Monoclinic Zn5MgS6 from first principles

This crystal was built from Ca5MgS6 (C2/m) by replacing Ca by Zn.

How was it computed?
We optimised the atoms and lattice with plane-wave r2SCAN in our DFT code, keeping the symmetry. We then ran the hybrid HSE06 (VASP) on the result. For comparison we relaxed it with PBEsol (our DFT code).

Computing times, on virtual CPUs of a shared AMD EPYC server
Method | k-points | One run
r2SCAN (our DFT code) | 5×5×4 | 73 s on 1 CPU
PBEsol (our DFT code) | 5×5×4 | 29 s on 1 CPU
HSE06 (VASP) | 3×3×2 | not given
One run is the wall time to compute the 12-atom cell from scratch, at fixed geometry with those k-points, plus any analysis of its bands, orbitals and charges, which differs between methods.

A machine-learned potential finds that this structure, once disturbed, distorts and gains at least 69 meV per atom. The formation energy's elemental references include the S8 molecule.

Where are the atoms?
The crystal is monoclinic (C2/m). Its primitive cell in fractional coordinates:
a, b, c = 6.232, 6.232, 6.239 Å; α, β, γ = 99.65°, 99.65°, 119.79°
Mg 0.5 0.5 0.5
S 0.2592 0.2592 0.76
S 0.7408 0.7408 0.24
S 0.9355 0.5983 0.7489
S 0.0645 0.4017 0.2511
S 0.4017 0.0645 0.2511
S 0.5983 0.9355 0.7489
Zn 0 0 0
Zn 0.6664 0.3336 0
Zn 0.3336 0.6664 0
Zn 0.8325 0.1675 0.5
Zn 0.1675 0.8325 0.5

Mg has 6 S at 2.56 to 2.60 Å; Zn has 6 S at 2.46 to 2.64 Å.

What does the calculation predict?
Property | r2SCAN | HSE06 | PBEsol
Band gap (eV) | 0.72 | 1.25 | 0.34
Formation energy (eV/atom) | −0.850 | n/a | −0.710
Volume per atom (Å³) | 16.52 | n/a | 16.16
Bulk modulus (GPa) | n/a | n/a | 83
Harmonic-mean electron mass (m_e) | 0.323 | n/a | 0.543
Shear modulus (GPa) | n/a | n/a | 40

In r2SCAN the gap is indirect; the valence edge is mainly S p. In GPAW, PBEsol gives a harmonic-mean electron mass of 0.495 m_e (while in our DFT code it gives 0.543 m_e).

What is known of its stability?
At 0 K, r2SCAN finds no imaginary vibration at the zone centre.